Relaxed structures: TiMoS3

In TiMoS3, every Ti atom was replaced by Mn, Ge or Hf. Each began in the structure of TiMoS3, and the atoms and the lattice relaxed within its symmetry.

TiMoS3 (P21/m), relaxed in PBEsol (VASP):
{"group": "P2_1/m", "cell": {"a": 6.018, "b": 3.219, "c": 8.648, "beta": 105.31}, "sites": [["Mo", "2e", 0.1176, 0.75, 0.6262], ["S", "2e", 0.0157, 0.25, 0.8258], ["S", "2e", 0.2812, 0.25, 0.4896], ["S", "2e", 0.495, 0.25, 0.1781], ["Ti", "2e", 0.2591, 0.75, 0.005]]}

MnMoS3 (P21/m), held on the lattice of TiMoS3, spin-polarized, relaxed in PBEsol (VASP):
{"group": "P2_1/m", "cell": {"a": 6.018, "b": 3.219, "c": 8.648, "beta": 105.3}, "sites": [["Mn", "2e", 0.2838, 0.75, 0.005], ["Mo", "2e", 0.1141, 0.75, 0.633], ["S", "2e", 0.03, 0.25, 0.8442], ["S", "2e", 0.2798, 0.25, 0.4961], ["S", "2e", 0.4876, 0.25, 0.1685]]}
